Relaxed structures: CaThBr6

The amount of Ce in CaThBr6 was varied, by putting it in place of one Th atom in cells of 48 and 32 atoms. In each cell the atoms and the lattice relaxed.

CaThBr6 (Pmma), relaxed in r2SCAN+D3(BJ):
{"group": "Pmma", "cell": {"a": 9.089, "b": 4.204, "c": 12.237}, "sites": [["Br", "2e", 0.25, 0, 0.4127], ["Br", "2f", 0.25, 0.5, 0.9313], ["Br", "4i", 0.0677, 0, 0.1373], ["Br", "4j", 0.0563, 0.5, 0.6526], ["Ca", "2e", 0.25, 0, 0.7677], ["Th", "2f", 0.25, 0.5, 0.245]]}

CaThBr6 (Pmma), relaxed in rVV10:
{"group": "Pmma", "cell": {"a": 9.162, "b": 4.248, "c": 12.148}, "sites": [["Br", "2e", 0.25, 0, 0.4162], ["Br", "2f", 0.25, 0.5, 0.9338], ["Br", "4i", 0.0658, 0, 0.1362], ["Br", "4j", 0.0574, 0.5, 0.6499], ["Ca", "2e", 0.25, 0, 0.7659], ["Th", "2f", 0.25, 0.5, 0.2444]]}

CaThBr6 (Pmma), relaxed in r2SCAN+D4:
{"group": "Pmma", "cell": {"a": 9.106, "b": 4.205, "c": 12.36}, "sites": [["Br", "2e", 0.25, 0, 0.4118], ["Br", "2f", 0.25, 0.5, 0.9296], ["Br", "4i", 0.0683, 0, 0.1378], ["Br", "4j", 0.056, 0.5, 0.6535], ["Ca", "2e", 0.25, 0, 0.7684], ["Th", "2f", 0.25, 0.5, 0.2457]]}

Ce substituting for Th in CaThBr6 (Pmma), 25% Ce, relaxed in r2SCAN+D3(BJ):
32
Lattice="0 -8.4287 0 9.0815 0 0 0 4.2143 12.1568" pbc="T T T"
Br 6.811 -6.322 0.543
Br 6.811 -2.107 0.975
Br 0.601 -4.054 1.66
Br 3.94 -4.054 1.66
Br 0.601 -0.16 1.66
Br 3.94 -0.16 1.66
Th 2.27 -6.322 2.633
Ca 6.811 -4.176 2.872
Ca 6.811 -0.038 2.872
Th 2.27 -2.107 3.204
Br 5.071 -6.322 4.023
Br 8.551 -6.322 4.023
Br 5.04 -2.107 4.399
Br 8.582 -2.107 4.399
Br 2.27 -4.401 4.962
Br 2.27 0.187 4.962
Br 6.811 -4.051 7.217
Br 6.811 -0.163 7.217
Br 0.504 2.107 7.775
Br 4.037 2.107 7.775
Br 0.524 -2.107 8.134
Br 4.016 -2.107 8.134
Ce 6.811 2.107 8.925
Ca 2.27 -4.252 9.298
Ca 2.27 0.038 9.298
Th 6.811 -2.107 9.538
Br 5.154 -4.402 10.474
Br 8.468 -4.402 10.474
Br 5.154 0.187 10.474
Br 8.468 0.187 10.474
Br 2.27 2.107 11.206
Br 2.27 -2.107 11.592

Ce substituting for Th in CaThBr6 (Pmma), 25% Ce, relaxed in rVV10:
32
Lattice="0 -8.4947 0 9.1594 0 0 0 4.2474 12.1304" pbc="T T T"
Br 6.87 -6.371 0.57
Br 6.87 -2.124 0.959
Br 0.595 -4.095 1.649
Br 3.985 -4.095 1.649
Br 0.595 -0.152 1.649
Br 3.985 -0.152 1.649
Th 2.29 -6.371 2.655
Ca 6.87 -4.21 2.886
Ca 6.87 -0.037 2.886
Th 2.29 -2.124 3.202
Br 5.118 -6.371 4.068
Br 8.621 -6.371 4.068
Br 5.093 -2.124 4.416
Br 8.646 -2.124 4.416
Br 2.29 -4.421 5.007
Br 2.29 0.173 5.007
Br 6.87 -4.086 7.141
Br 6.87 -0.161 7.141
Br 0.521 2.124 7.729
Br 4.059 2.124 7.729
Br 0.536 -2.124 8.063
Br 4.044 -2.124 8.063
Ce 6.87 2.124 8.895
Ca 2.29 -4.281 9.257
Ca 2.29 0.033 9.257
Th 6.87 -2.124 9.493
Br 5.185 -4.424 10.461
Br 8.554 -4.424 10.461
Br 5.185 0.176 10.461
Br 8.554 0.176 10.461
Br 2.29 2.124 11.196
Br 2.29 -2.124 11.543

Ce substituting for Th in CaThBr6 (Pmma), 25% Ce, relaxed in r2SCAN+D4:
32
Lattice="0 -8.4457 0 9.0992 0 0 0 4.2229 12.242" pbc="T T T"
Br 6.824 -6.334 0.535
Br 6.824 -2.111 0.991
Br 0.605 -4.057 1.669
Br 3.945 -4.057 1.669
Br 0.605 -0.166 1.669
Br 3.945 -0.166 1.669
Th 2.275 -6.334 2.634
Ca 6.824 -4.183 2.88
Ca 6.824 -0.04 2.88
Th 2.275 -2.111 3.223
Br 5.082 -6.334 4.023
Br 8.567 -6.334 4.023
Br 5.048 -2.111 4.42
Br 8.601 -2.111 4.42
Br 2.275 -4.418 4.97
Br 2.275 0.195 4.97
Br 6.824 -4.052 7.294
Br 6.824 -0.171 7.294
Br 0.502 2.111 7.839
Br 4.048 2.111 7.839
Br 0.526 -2.111 8.219
Br 4.024 -2.111 8.219
Ce 6.824 2.111 8.988
Ca 2.275 -4.262 9.374
Ca 2.275 0.04 9.374
Th 6.824 -2.111 9.625
Br 5.167 -4.418 10.549
Br 8.481 -4.418 10.549
Br 5.167 0.196 10.549
Br 8.481 0.196 10.549
Br 2.275 2.111 11.279
Br 2.275 -2.111 11.685
